Relaxed structures: Sc6SbAs3S2

In Sc6SbAs3S2, one Sc atom in 18 (next to 3 As, 2 S and 1 Sb) was replaced by Ga, Y or W. All runs used one cell of 36 atoms, in which the atoms and the lattice relaxed.

Sc6SbAs3S2 (P-1), relaxed in r2SCAN:
{"group": "P-1", "cell": {"a": 3.864, "b": 7.752, "c": 8.63, "alpha": 102.81, "beta": 102.93, "gamma": 90.04}, "sites": [["As", "1c", 0, 0.5, 0], ["As", "2i", 0.3351, 0.1686, 0.6704], ["S", "2i", 0.3304, 0.6618, 0.6607], ["Sb", "1a", 0, 0, 0], ["Sc", "2i", 0.1681, 0.5851, 0.3358], ["Sc", "2i", 0.1737, 0.0872, 0.3476], ["Sc", "2i", 0.4979, 0.7334, 0.9955]]}

Sc6SbAs3S2 (P-1), relaxed in PBEsol:
{"group": "P-1", "cell": {"a": 3.814, "b": 7.659, "c": 8.513, "alpha": 102.65, "beta": 102.95, "gamma": 90.04}, "sites": [["As", "1c", 0, 0.5, 0], ["As", "2i", 0.3366, 0.168, 0.6732], ["S", "2i", 0.3305, 0.6624, 0.6609], ["Sb", "1a", 0, 0, 0], ["Sc", "2i", 0.1686, 0.5838, 0.3369], ["Sc", "2i", 0.1745, 0.0906, 0.3495], ["Sc", "2i", 0.496, 0.732, 0.9916]]}

Sc6SbAs3S2 (P-1), relaxed in HSE06:
{"group": "P-1", "cell": {"a": 3.855, "b": 7.729, "c": 8.605, "alpha": 102.81, "beta": 102.92, "gamma": 90.07}, "sites": [["As", "1c", 0, 0.5, 0], ["As", "2i", 0.3352, 0.1687, 0.6706], ["S", "2i", 0.3303, 0.6617, 0.6606], ["Sb", "1a", 0, 0, 0], ["Sc", "2i", 0.1683, 0.5852, 0.3361], ["Sc", "2i", 0.1738, 0.0873, 0.3478], ["Sc", "2i", 0.4979, 0.7335, 0.9952]]}

Ga substituting for Sc (next to 3 As, 2 S and 1 Sb) in Sc6SbAs3S2 (P-1), 1 in 18, relaxed in r2SCAN:
36
Lattice="-1.7714 3.8748 7.5887 -8.4142 5.8126 0.0094 -8.4113 -5.8085 0.0083" pbc="T T T"
Sb -8.413 -1.933 0.014
Sb -8.41 1.941 0.011
Sb -16.75 0.004 0.051
Ga -13.971 -0.01 0.407
Sc -5.653 -1.933 0.695
Sc -5.648 1.941 0.68
As -11.521 0.001 1.301
As -3.073 1.935 1.282
As -11.493 3.88 1.302
Sc -8.852 -3.863 2.038
Sc -8.82 0.006 2.042
Sc -8.866 3.866 2.037
S -6.163 0.007 2.576
S -6.177 3.778 2.649
S -14.592 2.04 2.658
Sc -11.971 -1.944 3.157
Sc -3.556 0.009 3.161
Sc -11.981 1.939 3.163
As -9.309 -1.928 3.809
As -9.312 1.936 3.811
As -9.299 5.812 3.805
Sc -6.624 1.945 4.449
Sc -6.609 5.787 4.374
Sc -15.047 3.894 4.472
S -12.446 0 5.026
S -4.026 1.934 5.034
S -12.439 3.886 5.048
Sc -9.794 0 5.577
Sc -9.74 3.878 5.583
Sc -9.783 7.754 5.574
As -7.117 0.03 6.306
As -15.522 1.9 6.285
As -7.097 3.885 6.322
Sc -12.948 1.937 6.947
Sc -4.53 3.872 6.934
Sc -12.948 5.822 6.96

Ga substituting for Sc (next to 3 As, 2 S and 1 Sb) in Sc6SbAs3S2 (P-1), 1 in 18, relaxed in PBEsol:
36
Lattice="-1.7373 3.8258 7.497 -8.2914 5.7409 -0.0007 -8.2863 -5.7335 -0.0012" pbc="T T T"
Sb -8.295 -1.906 0.006
Sb -16.454 0.008 0.045
Sb -8.293 1.918 0.003
Ga -13.715 -0.009 0.386
Sc -5.561 -1.894 0.709
Sc -5.558 1.906 0.693
As -11.338 0.002 1.271
As -3.002 1.909 1.258
As -11.3 3.835 1.272
Sc -8.696 -3.807 2.022
Sc -8.661 0.007 2.021
Sc -8.712 3.814 2.019
S -6.07 0.009 2.538
S -14.374 1.998 2.585
S -6.081 3.75 2.58
Sc -11.804 -1.928 3.126
Sc -3.511 0.012 3.134
Sc -11.817 1.926 3.131
As -9.169 -1.9 3.756
As -9.172 1.912 3.758
As -9.158 5.74 3.753
Sc -6.493 5.708 4.304
Sc -6.51 1.923 4.375
Sc -14.813 3.853 4.391
S -12.261 0 4.957
S -3.968 1.912 4.976
S -12.254 3.839 4.981
Sc -9.681 0.003 5.488
Sc -9.616 3.831 5.499
Sc -9.671 7.656 5.484
As -7.041 0.039 6.228
As -15.321 1.871 6.194
As -7 3.836 6.24
Sc -12.767 1.906 6.819
Sc -4.451 3.823 6.83
Sc -12.769 5.76 6.835

Ga substituting for Sc (next to 3 As, 2 S and 1 Sb) in Sc6SbAs3S2 (P-1), 1 in 18, relaxed in HSE06:
36
Lattice="-1.7631 3.8681 7.5657 -8.4081 5.8016 0.002 -8.4061 -5.7989 0.0005" pbc="T T T"
Sb -8.408 -1.929 0.001
Sb -16.778 0.002 0.019
Ga -13.99 -0.011 0.493
Sc -5.649 -1.934 0.681
Sc -5.643 1.942 0.665
As -11.47 0.001 1.29
As -3.072 1.932 1.272
As -11.486 3.872 1.285
Sc -8.845 -3.86 2.013
Sc -8.794 0.005 2.028
Sc -8.858 3.861 2.013
S -6.148 0.006 2.563
S -14.578 2.042 2.642
S -6.169 3.766 2.641
Sc -11.956 -1.938 3.129
Sc -3.554 0.009 3.145
Sc -11.963 1.932 3.134
As -9.295 -1.928 3.786
As -9.3 1.933 3.79
As -9.29 5.802 3.781
Sc -6.614 1.936 4.436
Sc -6.603 5.781 4.36
Sc -15.03 3.886 4.458
S -12.435 0.001 4.991
S -4.019 1.929 5.008
S -12.424 3.878 5.016
Sc -9.772 -0.004 5.556
Sc -9.731 3.872 5.555
Sc -9.766 7.742 5.553
As -7.105 0.023 6.288
As -15.504 1.9 6.256
As -7.095 3.879 6.293
Sc -12.936 1.94 6.914
Sc -4.534 3.864 6.899
Sc -12.934 5.806 6.926
Sb -10.168 5.804 7.566

Y substituting for Sc (next to 3 As, 2 S and 1 Sb) in Sc6SbAs3S2 (P-1), 1 in 18, relaxed in r2SCAN:
36
Lattice="-1.7702 3.8722 7.5711 -8.4523 5.812 -0.0024 -8.4536 -5.8138 0.002" pbc="T T T"
Sb -8.45 -1.938 0.002
Sb -8.448 1.936 0
Sc -5.67 -1.923 0.656
Y -14.149 -0.002 0.685
Sc -5.668 1.923 0.655
As -11.46 -0.002 1.294
As -3.092 1.937 1.275
As -11.548 3.873 1.275
Sc -8.905 -3.875 2.019
Sc -8.849 -0.002 2.03
Sc -8.908 3.87 2.014
S -6.172 -0.002 2.561
S -14.643 1.98 2.603
S -6.188 3.829 2.592
Sc -3.571 0 3.14
Sc -12.009 1.94 3.148
Sc -12.005 -1.947 3.151
As -9.33 -1.94 3.792
As -9.336 1.936 3.787
As -9.341 5.81 3.781
Sc -6.645 1.948 4.418
Sc -15.098 3.881 4.438
Sc -6.653 5.786 4.424
S -12.495 -0.004 5.005
S -4.037 1.934 5.007
S -12.489 3.874 5.012
Sc -9.8 3.874 5.548
Sc -9.779 -0.002 5.557
Sc -9.781 7.746 5.553
As -7.121 0.044 6.26
As -15.574 1.889 6.253
As -7.16 3.87 6.288
Sc -12.997 1.923 6.91
Sc -4.599 3.872 6.899
Sc -12.995 5.82 6.906
Sb -1.865 3.872 7.55

Y substituting for Sc (next to 3 As, 2 S and 1 Sb) in Sc6SbAs3S2 (P-1), 1 in 18, relaxed in PBEsol:
36
Lattice="-1.7371 3.8224 7.4841 -8.3333 5.7379 -0.0118 -8.3336 -5.7384 -0.0072" pbc="T T T"
Sb -8.331 -1.91 -0.006
Sb -8.329 1.91 -0.009
Sc -5.58 -1.9 0.672
Y -13.94 -0.001 0.672
Sc -5.577 1.9 0.666
As -11.357 3.826 1.243
As -11.272 -0.001 1.26
As -3.019 1.911 1.252
Sc -8.741 -3.823 2
Sc -8.69 -0.001 2.011
Sc -8.745 3.819 1.995
S -6.079 -0.001 2.524
S -6.099 3.776 2.55
S -14.435 1.959 2.556
Sc -11.846 -1.921 3.108
Sc -3.526 0 3.111
Sc -11.849 1.914 3.106
As -9.195 -1.914 3.741
As -9.201 1.91 3.736
As -9.204 5.736 3.73
Sc -6.535 1.923 4.352
Sc -14.871 3.836 4.368
Sc -6.541 5.71 4.351
S -12.311 -0.004 4.939
S -12.308 3.825 4.945
S -3.973 1.911 4.951
Sc -9.665 -0.003 5.477
Sc -9.687 3.825 5.463
Sc -9.667 7.649 5.471
As -7.039 0.049 6.186
As -15.371 1.86 6.165
As -7.081 3.82 6.213
Sc -12.816 1.901 6.792
Sc -4.54 3.823 6.787
Sc -12.815 5.746 6.791
Sb -1.836 3.822 7.467

Y substituting for Sc (next to 3 As, 2 S and 1 Sb) in Sc6SbAs3S2 (P-1), 1 in 18, relaxed in HSE06:
36
Lattice="-1.7643 3.8607 7.5471 -8.4248 5.797 -0.0037 -8.4274 -5.8007 0.0036" pbc="T T T"
Sb -8.423 -1.935 0.002
Sb -8.421 1.931 0
Sc -5.652 -1.922 0.656
Y -14.105 -0.005 0.683
Sc -5.648 1.92 0.653
As -11.421 -0.004 1.291
As -3.079 1.932 1.271
As -11.509 3.862 1.271
Sc -8.871 -3.868 2.014
Sc -8.817 -0.003 2.024
Sc -8.874 3.859 2.007
S -6.151 -0.004 2.555
S -14.596 1.976 2.597
S -6.167 3.816 2.585
Sc -11.972 -1.944 3.14
Sc -3.561 -0.001 3.13
Sc -11.974 1.931 3.135
As -9.301 -1.938 3.781
As -9.307 1.929 3.776
As -9.311 5.794 3.769
Sc -6.622 1.944 4.404
Sc -15.048 3.867 4.427
Sc -6.628 5.77 4.407
S -12.456 -0.006 4.989
S -4.025 1.928 4.991
S -12.45 3.862 4.994
Sc -9.749 -0.005 5.541
Sc -9.772 3.862 5.53
Sc -9.752 7.726 5.535
As -7.099 0.042 6.24
As -15.525 1.879 6.232
As -7.141 3.858 6.268
Sc -12.958 1.917 6.89
Sc -4.587 3.861 6.876
Sc -12.956 5.8 6.886
Sb -1.861 3.861 7.525

W substituting for Sc (next to 3 As, 2 S and 1 Sb) in Sc6SbAs3S2 (P-1), 1 in 18, relaxed in r2SCAN (doubtful: the result may have an error that comes from the set-up or the analysis):
36
Lattice="-1.772 3.8911 7.5791 -8.3454 5.8303 0.0294 -8.3424 -5.8261 0.0215" pbc="T T T"
Sb -8.368 -1.947 0.038
Sb -8.366 1.953 0.035
Sb -16.45 0.004 0.14
Sc -5.612 1.895 0.727
Sc -5.624 -1.888 0.762
As -11.546 0.002 1.319
As -3.03 1.938 1.288
As -11.386 3.895 1.318
Sc -8.856 0.007 2.02
Sc -8.747 -3.863 2.087
Sc -8.782 3.871 2.085
S -6.138 0.011 2.602
S -6.125 3.808 2.624
S -14.482 2.054 2.695
Sc -11.917 -1.976 3.197
Sc -3.525 0.015 3.156
Sc -11.926 1.974 3.2
As -9.263 -1.923 3.816
As -9.27 1.941 3.823
As -9.235 5.827 3.831
Sc -6.556 5.83 4.412
Sc -6.58 1.93 4.454
Sc -14.95 3.908 4.666
S -3.987 1.947 5.042
S -12.313 3.906 5.042
S -12.336 -0.008 5.051
Sc -9.721 -0.004 5.595
Sc -9.664 3.89 5.612
Sc -9.704 7.791 5.6
As -7.106 0.165 6.294
As -15.434 1.776 6.284
As -7.022 3.891 6.338
Sc -4.426 3.887 6.934
Sc -12.918 1.996 6.964
Sc -12.924 5.792 6.975
W -15.446 3.875 7.55

W substituting for Sc (next to 3 As, 2 S and 1 Sb) in Sc6SbAs3S2 (P-1), 1 in 18, relaxed in PBEsol (doubtful: this method may have relaxed the cell to another structure than the given one):
36
Lattice="-1.7153 3.81 7.4491 -8.2631 5.7051 -0.0124 -8.2632 -5.7053 -0.0224" pbc="T T T"
Sb -8.272 -1.916 -0.01
Sb -16.371 0.003 0.014
Sb -8.272 1.915 -0.009
W -13.581 -0.041 0.334
Sc -5.543 -1.895 0.706
Sc -5.538 1.923 0.678
As -2.987 1.904 1.246
As -11.251 3.801 1.236
As -11.252 0.002 1.254
Sc -8.656 -3.8 1.996
Sc -8.685 0.002 1.972
Sc -8.67 3.809 1.998
S -14.294 1.832 2.412
S -6.026 3.914 2.408
S -6.055 -0.004 2.514
Sc -11.798 -1.892 3.052
Sc -3.497 0.01 3.105
Sc -11.791 1.899 3.075
As -9.131 -1.896 3.716
As -9.128 1.909 3.716
As -9.129 5.706 3.723
Sc -6.492 1.823 4.392
Sc -14.763 3.827 4.404
Sc -6.484 5.761 4.358
S -12.211 0.006 4.909
S -3.952 1.908 4.934
S -12.198 3.806 4.911
Sc -9.654 0.007 5.426
Sc -9.641 7.614 5.434
Sc -9.557 3.807 5.461
As -7.038 0.007 6.217
As -15.285 1.882 6.155
As -6.951 3.806 6.194
Sc -12.749 1.961 6.769
Sc -4.382 3.806 6.777
Sc -12.755 5.655 6.789

W substituting for Sc (next to 3 As, 2 S and 1 Sb) in Sc6SbAs3S2 (P-1), 1 in 18, relaxed in HSE06 (doubtful: the result may have an error that comes from the set-up or the analysis):
36
Lattice="-1.7651 3.887 7.5632 -8.3227 5.8229 0.0278 -8.3201 -5.8191 0.0187" pbc="T T T"
Sb -8.355 -1.945 0.029
Sb -8.349 1.952 0.028
Sb -16.395 0.002 0.138
Sc -5.598 1.886 0.719
Sc -5.612 -1.885 0.756
As -11.509 0.005 1.342
As -3.021 1.936 1.282
As -11.357 3.89 1.31
Sc -8.831 0.008 2.005
Sc -8.721 -3.861 2.073
Sc -8.759 3.867 2.072
S -6.121 0.012 2.592
S -6.104 3.797 2.62
S -14.44 2.057 2.69
Sc -3.516 0.015 3.144
Sc -11.88 -1.98 3.184
Sc -11.893 1.977 3.193
As -9.232 -1.92 3.803
As -9.244 1.939 3.811
As -9.209 5.819 3.82
Sc -6.557 1.928 4.442
Sc -6.534 5.828 4.396
Sc -14.908 3.9 4.688
S -12.3 -0.01 5.035
S -3.972 1.945 5.026
S -12.271 3.906 5.021
Sc -9.691 -0.009 5.585
Sc -9.636 3.884 5.6
Sc -9.675 7.785 5.587
As -7.093 0.181 6.276
As -15.403 1.755 6.264
As -6.996 3.888 6.319
Sc -4.403 3.882 6.915
Sc -12.911 2.028 6.962
Sc -12.911 5.76 6.97
W -15.375 3.871 7.518
